Crystal record: Zr9V4Cr (P63/mmc)

The starting structure is that of Zr9Mo4Co (P63/mmc), with Co replaced by Cr, and Mo replaced by V.

VASP relaxed the atoms and the lattice in PBE, with PBE PAW potentials (V_pv, Cr_pv, Zr_sv), a 520 eV cutoff, Gaussian smearing of 0.1 eV and 4×4×3 k-points along the computed cell's own vectors. The spins are collinear and spin–orbit coupling is left out, so no moment has an orbital part. An atom's moment is the part within a sphere round it, so the atoms' moments needn't add up to the cell's.

Computing times, on virtual CPUs of a shared server
Method | k-points | Work | Runs | Total CPU time
PBE (VASP) | 4×4×3 | 1 cell of 28 atoms, relaxed | 7 | 13 h
A total includes any relaxation, mostly from another method's geometry, and further runs for band edges, spin states, other properties or references, whose cells and meshes can differ.

The PBE formation energy is against the pure elements, each relaxed by the same method, and has no fitted corrections. In a test on known compounds, such values lay typically 0.05 eV per atom from measured enthalpies, and over 0.18 in one case of ten.

The crystal is hexagonal, P63/mmc (No. 194), with a = 8.913 Å, c = 7.989 Å. These and the sites are of the conventional cell, and the computed one has 28 atoms.

Element | Site | Position | Spin moment in PBE (μB)
V | 2a | 0, 0, 0 | 0.00
V | 6h | 0.2099, 0.1049, 1/4 | 0.00
Cr | 2c | 1/3, 2/3, 1/4 | 0.00
Zr | 6h | 0.5377, 0.0754, 1/4 | 0.00
Zr | 12k | 0.1981, 0.3963, 0.0566 | 0.00

Net spin moment of the 28-atom cell: PBE gives 0.00 μB
Formation energy: PBE gives 0.066 eV/atom
Volume: PBE gives 19.63 Å³ per atom

In PBE the state given has no atom with a moment of 0.1 μB or more, and no gap or one of under 0.1 eV. Its spins started with sizes of 2.5 μB on V and 3 μB on Cr. The crystal was first relaxed from a start with parallel spins, and two other patterns of signs were then tried at that geometry. Both ended with much the same moments as the first. An order that wasn't tried may lie lower. The relaxation kept the symmetry of the atoms and their starting spins. Any distortions of under 0.02 Å were then averaged out.

As the formation energy is positive, the crystal is unstable against its elements in this method.